Relaxed structures: ScTaO4

In ScTaO4, one Ta atom in 4 was replaced by Al, Ga or Se. All runs used one cell of 24 atoms, in which the atoms and the lattice relaxed.

Al substituting for Ta in ScTaO4 (P2/c), 1 in 4, spin-polarized, relaxed in HSE06:
24
Lattice="-4.6463 0 -5.1073 4.8688 0 -5.0825 4.7576 -5.6706 0.0124" pbc="T T T"
Ta 2.53 -3.785 -8.968
Sc 0.195 -1.025 -8.916
O 3.789 -4.97 -8.154
O 3.606 -2.215 -7.955
O 1.501 -3.425 -7.31
O 1.222 -0.661 -7.108
Sc 4.878 -4.615 -6.424
Ta 2.518 -1.825 -6.362
O -1.056 -0.734 -5.649
O 3.814 -0.661 -5.616
O -1.218 -3.412 -5.464
O 3.535 -3.425 -5.415
O 1.43 -2.215 -4.77
O 6.247 -2.2 -4.768
O 1.247 -4.97 -4.571
O 5.95 -5.024 -4.596
Ta 2.506 -3.785 -3.757
Sc 0.083 -1.013 -3.821
O 3.732 -5.024 -3.021
O 3.435 -2.2 -2.85
O 1.385 -3.412 -2.178
O 1.223 -0.734 -1.993
Al 2.407 -2.102 -1.268
Sc 4.804 -4.615 -1.194

Al substituting for Ta in ScTaO4 (P2/c), 1 in 4, spin-polarized, relaxed in PBEsol:
24
Lattice="-4.6352 0 -5.0921 4.8742 0 -5.0828 4.7547 -5.6352 0.0046" pbc="T T T"
Ta 2.591 -3.777 -8.978
Sc 0.209 -1.017 -8.903
O 3.829 -4.956 -8.148
O 3.623 -2.222 -7.946
O 1.504 -3.402 -7.328
O 1.255 -0.646 -7.118
Sc 4.851 -4.639 -6.379
Ta 2.527 -1.834 -6.357
O -1.019 -0.72 -5.61
O 3.799 -0.646 -5.596
O -1.201 -3.393 -5.478
O 3.55 -3.402 -5.386
O 1.431 -2.222 -4.768
O 6.273 -2.152 -4.753
O 1.224 -4.956 -4.566
O 5.964 -4.991 -4.608
Sc 0.09 -1.005 -3.816
Ta 2.463 -3.777 -3.736
O 3.725 -4.991 -3.014
O 3.416 -2.152 -2.868
O 1.381 -3.393 -2.153
O 1.199 -0.72 -2.021
Al 2.407 -1.973 -1.27
Sc 4.838 -4.639 -1.243

Al substituting for Ta in ScTaO4 (P2/c), 1 in 4, spin-polarized, relaxed in r2SCAN:
24
Lattice="-4.6487 0 -5.1101 4.8709 0 -5.0848 4.7598 -5.6674 0.0127" pbc="T T T"
Ta 2.54 -3.79 -8.98
Sc 0.194 -1.033 -8.921
O 3.792 -4.976 -8.159
O 3.613 -2.224 -7.953
O 1.494 -3.418 -7.325
O 1.228 -0.654 -7.116
Sc 4.869 -4.621 -6.417
Ta 2.519 -1.826 -6.366
O -1.056 -0.73 -5.645
O 3.81 -0.654 -5.615
O -1.216 -3.407 -5.473
O 3.543 -3.418 -5.406
O 1.424 -2.224 -4.778
O 6.254 -2.188 -4.771
O 1.246 -4.976 -4.572
O 5.957 -5.025 -4.604
Ta 2.497 -3.79 -3.751
Sc 0.083 -1.019 -3.823
O 3.729 -5.025 -3.017
O 3.432 -2.188 -2.85
O 1.382 -3.407 -2.173
O 1.222 -0.73 -2.001
Al 2.408 -2.066 -1.268
Sc 4.818 -4.621 -1.203

Al substituting for Ta in ScTaO4 (P2/c), 1 in 4, spin-polarized, relaxed in r2SCAN+D3(BJ):
24
Lattice="-4.6366 0 -5.0936 4.8656 0 -5.0751 4.7511 -5.645 0.0092" pbc="T T T"
Ta 2.541 -3.778 -8.961
Sc 0.2 -1.034 -8.898
O 3.789 -4.964 -8.139
O 3.617 -2.222 -7.931
O 1.493 -3.401 -7.313
O 1.232 -0.644 -7.102
Sc 4.862 -4.599 -6.405
Ta 2.519 -1.814 -6.351
O -1.053 -0.72 -5.628
O 3.805 -0.644 -5.6
O -1.206 -3.387 -5.456
O 3.544 -3.401 -5.389
O 1.42 -2.222 -4.771
O 6.244 -2.181 -4.767
O 1.248 -4.964 -4.563
O 5.949 -5.013 -4.6
Sc 0.086 -1.021 -3.813
Ta 2.496 -3.778 -3.74
O 3.725 -5.013 -3.008
O 3.43 -2.181 -2.841
O 1.378 -3.387 -2.171
O 1.225 -0.72 -1.999
Al 2.404 -2.051 -1.266
Sc 4.812 -4.599 -1.203

Ga substituting for Ta in ScTaO4 (P2/c), 1 in 4, spin-polarized, relaxed in HSE06:
24
Lattice="-4.6675 0 -5.1453 4.8713 0 -5.1022 4.7694 -5.7005 0.0215" pbc="T T T"
Ta 2.517 -3.818 -8.983
Sc 0.178 -1.013 -8.967
O 3.78 -5.001 -8.17
O 3.591 -2.22 -7.993
O 1.496 -3.449 -7.328
O 1.207 -0.673 -7.139
Sc 4.895 -4.639 -6.442
Ta 2.512 -1.835 -6.394
O -1.028 -0.685 -5.659
O 3.817 -0.673 -5.649
O 3.528 -3.449 -5.46
O -1.212 -3.453 -5.448
O 1.433 -2.22 -4.795
O 6.226 -2.234 -4.732
O 5.969 -5.051 -4.599
O 1.244 -5.001 -4.618
Ta 2.507 -3.818 -3.805
Sc 0.076 -1.024 -3.843
O 3.722 -5.051 -3.043
O 3.466 -2.234 -2.91
O 1.364 -3.453 -2.238
O 1.181 -0.685 -2.027
Ga 2.41 -2.089 -1.27
Sc 4.797 -4.639 -1.201

Ga substituting for Ta in ScTaO4 (P2/c), 1 in 4, spin-polarized, relaxed in PBEsol:
24
Lattice="-4.6673 0 -5.1181 4.8955 0 -5.0974 4.7814 -5.6537 0.0103" pbc="T T T"
Ta 2.594 -3.807 -8.985
Sc 0.2 -1.005 -8.939
O 3.841 -4.982 -8.151
O 3.623 -2.226 -7.974
O 1.512 -3.419 -7.335
O 1.258 -0.653 -7.147
Sc 4.893 -4.648 -6.387
Ta 2.533 -1.837 -6.38
O -0.991 -0.663 -5.6
O 3.809 -0.653 -5.612
O -1.198 -3.425 -5.45
O 3.554 -3.419 -5.425
O 1.444 -2.226 -4.785
O 6.267 -2.197 -4.717
O 1.225 -4.982 -4.608
O 6.005 -5.012 -4.613
Ta 2.473 -3.807 -3.774
Sc 0.086 -1.018 -3.831
O 3.728 -5.012 -3.028
O 3.467 -2.197 -2.924
O 1.369 -3.425 -2.211
O 1.162 -0.663 -2.062
Sc 4.841 -4.648 -1.254
Ga 2.419 -1.92 -1.272

Ga substituting for Ta in ScTaO4 (P2/c), 1 in 4, spin-polarized, relaxed in r2SCAN:
24
Lattice="-4.6726 0 -5.1455 4.8748 0 -5.1008 4.7737 -5.6958 0.0223" pbc="T T T"
Ta 2.524 -3.822 -8.991
Sc 0.177 -1.019 -8.966
O 3.784 -5.006 -8.169
O 3.598 -2.228 -7.987
O 1.491 -3.442 -7.337
O 1.211 -0.667 -7.141
Sc 4.89 -4.639 -6.432
Ta 2.513 -1.836 -6.393
O -1.031 -0.679 -5.65
O 3.815 -0.667 -5.644
O -1.211 -3.443 -5.453
O 3.536 -3.442 -5.449
O 1.428 -2.228 -4.799
O 6.231 -2.228 -4.733
O 5.977 -5.053 -4.605
O 1.243 -5.006 -4.617
Ta 2.502 -3.822 -3.794
Sc 0.076 -1.033 -3.842
O 3.722 -5.053 -3.035
O 3.468 -2.228 -2.907
O 1.362 -3.443 -2.232
O 1.183 -0.679 -2.035
Ga 2.412 -2.048 -1.27
Sc 4.809 -4.639 -1.208

Ga substituting for Ta in ScTaO4 (P2/c), 1 in 4, spin-polarized, relaxed in r2SCAN+D3(BJ):
24
Lattice="-4.6618 0 -5.1287 4.8715 0 -5.0914 4.7666 -5.6724 0.0187" pbc="T T T"
Ta 2.526 -3.81 -8.972
Sc 0.183 -1.019 -8.943
O 3.782 -4.993 -8.149
O 3.602 -2.226 -7.965
O 1.491 -3.425 -7.323
O 1.217 -0.656 -7.128
Sc 4.886 -4.616 -6.418
Ta 2.514 -1.823 -6.378
O -1.031 -0.668 -5.63
O 3.812 -0.656 -5.629
O -1.201 -3.422 -5.434
O 3.538 -3.425 -5.433
O 1.427 -2.226 -4.792
O 6.221 -2.223 -4.731
O 1.246 -4.993 -4.608
O 5.972 -5.041 -4.602
Ta 2.502 -3.81 -3.785
Sc 0.079 -1.036 -3.833
O 3.719 -5.041 -3.026
O 3.469 -2.223 -2.897
O 1.358 -3.422 -2.231
O 1.189 -0.668 -2.035
Ga 2.41 -2.031 -1.268
Sc 4.804 -4.616 -1.21

Se substituting for Ta in ScTaO4 (P2/c), 1 in 4, spin-polarized, relaxed in HSE06:
24
Lattice="-4.6099 0 -5.0756 4.9062 0 -5.1198 4.7581 -5.6803 -0.0221" pbc="T T T"
Ta 2.642 -3.841 -8.972
Sc 0.259 -0.976 -8.921
O 3.865 -5.022 -8.157
O 3.658 -2.241 -7.981
O 1.547 -3.43 -7.354
O 1.314 -0.658 -7.153
Sc 4.925 -4.662 -6.416
Ta 2.564 -1.844 -6.383
O -1.082 -0.707 -5.609
O 3.815 -0.658 -5.614
O -1.133 -3.479 -5.381
O 3.581 -3.43 -5.412
O 1.471 -2.241 -4.785
O 6.288 -2.179 -4.833
O 1.263 -5.022 -4.61
O 5.979 -5.033 -4.647
Ta 2.486 -3.841 -3.794
Sc 0.111 -1.043 -3.823
O 3.76 -5.033 -3.044
O 3.45 -2.179 -2.858
O 1.355 -3.479 -2.266
O 1.304 -0.707 -2.037
Sc 4.814 -4.662 -1.275
Se 2.416 -1.798 -1.285

Se substituting for Ta in ScTaO4 (P2/c), 1 in 4, spin-polarized, relaxed in PBEsol:
24
Lattice="-4.6042 0 -5.061 4.9206 0 -5.1237 4.7624 -5.6464 -0.0313" pbc="T T T"
Ta 2.643 -3.823 -8.961
Sc 0.277 -0.986 -8.912
O 3.892 -4.998 -8.159
O 3.681 -2.236 -7.967
O 1.553 -3.407 -7.352
O 1.332 -0.63 -7.157
Sc 4.935 -4.636 -6.419
Ta 2.579 -1.819 -6.381
O -1.054 -0.677 -5.587
O 3.826 -0.63 -5.606
O -1.136 -3.432 -5.385
O 3.605 -3.407 -5.41
O 1.477 -2.236 -4.796
O 6.282 -2.183 -4.818
O 5.987 -5.022 -4.66
O 1.266 -4.998 -4.603
Ta 2.515 -3.823 -3.802
Sc 0.119 -1.055 -3.819
O 3.775 -5.022 -3.041
O 3.48 -2.183 -2.883
O 1.374 -3.432 -2.254
O 1.291 -0.677 -2.052
Sc 4.828 -4.636 -1.282
Se 2.421 -1.81 -1.289

Se substituting for Ta in ScTaO4 (P2/c), 1 in 4, spin-polarized, relaxed in r2SCAN:
24
Lattice="-4.6153 0 -5.0793 4.9218 0 -5.1325 4.7686 -5.6777 -0.0266" pbc="T T T"
Ta 2.647 -3.845 -8.985
Sc 0.268 -0.986 -8.935
O 3.879 -5.025 -8.171
O 3.676 -2.244 -7.988
O 1.552 -3.426 -7.371
O 1.327 -0.646 -7.168
Sc 4.941 -4.653 -6.432
Ta 2.576 -1.833 -6.396
O -1.076 -0.692 -5.611
O 3.825 -0.646 -5.623
O -1.128 -3.471 -5.381
O 3.6 -3.426 -5.42
O 1.475 -2.244 -4.804
O 6.293 -2.188 -4.835
O 5.996 -5.041 -4.662
O 1.273 -5.025 -4.62
Ta 2.504 -3.845 -3.807
Sc 0.115 -1.058 -3.829
O 3.771 -5.041 -3.05
O 3.474 -2.188 -2.877
O 1.358 -3.471 -2.278
O 1.306 -0.692 -2.048
Sc 4.826 -4.653 -1.28
Se 2.423 -1.793 -1.29

Se substituting for Ta in ScTaO4 (P2/c), 1 in 4, spin-polarized, relaxed in r2SCAN+D3(BJ):
24
Lattice="-4.6044 0 -5.0639 4.9156 0 -5.1218 4.76 -5.6532 -0.029" pbc="T T T"
Ta 2.646 -3.832 -8.964
Sc 0.272 -0.989 -8.913
O 3.876 -5.01 -8.152
O 3.677 -2.24 -7.965
O 1.548 -3.407 -7.358
O 1.33 -0.635 -7.154
Sc 4.932 -4.63 -6.418
Ta 2.574 -1.82 -6.381
O -1.072 -0.683 -5.594
O 3.819 -0.635 -5.607
O -1.121 -3.447 -5.367
O 3.601 -3.407 -5.403
O 1.472 -2.24 -4.796
O 6.282 -2.181 -4.829
O 5.987 -5.028 -4.657
O 1.273 -5.01 -4.609
Ta 2.503 -3.832 -3.797
Sc 0.117 -1.059 -3.82
O 3.766 -5.028 -3.041
O 3.471 -2.181 -2.868
O 1.355 -3.447 -2.272
O 1.305 -0.683 -2.046
Sc 4.821 -4.63 -1.279
Se 2.419 -1.786 -1.288
